Relaxed structures: PbTaO3

In PbTaO3 at 20 GPa, every Ta atom was replaced by Ti or Sn. Each began in the structure of PbTaO3, and the atoms and the lattice relaxed at 20 GPa within its symmetry.

PbTaO3 (Pm-3m), at 20 GPa, relaxed in PBE:
{"group": "Pm-3m", "cell": {"a": 3.966}, "sites": [["O", "3d", 0, 0, 0.5], ["Pb", "1b", 0.5, 0.5, 0.5], ["Ta", "1a", 0, 0, 0]]}

PbTiO3 (Pm-3m), at 20 GPa, relaxed in PBE:
{"group": "Pm-3m", "cell": {"a": 3.844}, "sites": [["O", "3d", 0, 0, 0.5], ["Pb", "1b", 0.5, 0.5, 0.5], ["Ti", "1a", 0, 0, 0]]}

PbSnO3 (Pm-3m), at 20 GPa, relaxed in PBE:
{"group": "Pm-3m", "cell": {"a": 3.98}, "sites": [["O", "3d", 0, 0, 0.5], ["Pb", "1b", 0.5, 0.5, 0.5], ["Sn", "1a", 0, 0, 0]]}

PbSnO3 (Pm-3m), at 20 GPa, relaxed in r2SCAN:
{"group": "Pm-3m", "cell": {"a": 3.95}, "sites": [["O", "3d", 0, 0, 0.5], ["Pb", "1b", 0.5, 0.5, 0.5], ["Sn", "1a", 0, 0, 0]]}
